Trigonal Al3Ga3N4As2 from first principles

Al3Ga3N4As2 was derived from In3Ga3N4As2 (P3m1; itself made from InN by substitution) by replacing In by Al.

VASP relaxed the cell in PBEsol, with PBE PAW potentials (N, Al, Ga_d, As), a 520 eV cutoff, Gaussian smearing of 0.1 eV. A copy was also relaxed with the machine-learned potential PET-MAD-S 1.6.

Computing times, on virtual CPUs of a shared server
Method | k-points | One run
PBEsol (VASP) | 11×11×2 | not given
r2SCAN (GPAW) | 11×11×2 | 6.8 min on 4 CPUs
PET-MAD-S 1.6 | n/a | under 1 s on 1 CPU
One run is the wall time to compute the 12-atom cell from scratch, at fixed geometry with those k-points, plus any analysis of its bands, orbitals and charges, which differs between methods.

The density of states is a broadened average over interpolated bands, and can be 20% or more from the value at the Fermi level itself.

The crystal is trigonal, P3m1 (No. 156), with a = 3.386 Å, c = 17.143 Å. Its sites are N 1c (2/3, 1/3, 0.2645), 1b (1/3, 2/3, 0.1250), 1c (2/3, 1/3, 0.6271), 1c (2/3, 1/3, 0.9866); Ga 1c (2/3, 1/3, 0.5136), 1b (1/3, 2/3, 0.2960), 1b (1/3, 2/3, 0.6593); As 1b (1/3, 2/3, 0.4406), 1b (1/3, 2/3, 0.8032); Al 1c (2/3, 1/3, 0.1533), 1b (1/3, 2/3, 0.0148), 1c (2/3, 1/3, 0.8760).

Method | Formation energy (eV/atom) | Volume per atom (Å³) | Bulk modulus (GPa) | Density of states within 0.4 eV of E_F (states/eV per atom)
PBEsol | −0.525 | 14.18 | n/a | 0.15
PET-MAD-S 1.6 | −0.625 | 14.12 | 128 | n/a

It has no band gap in PBEsol.

At 0 K, PET-MAD-S 1.6 finds no imaginary vibration in a supercell of 48 atoms.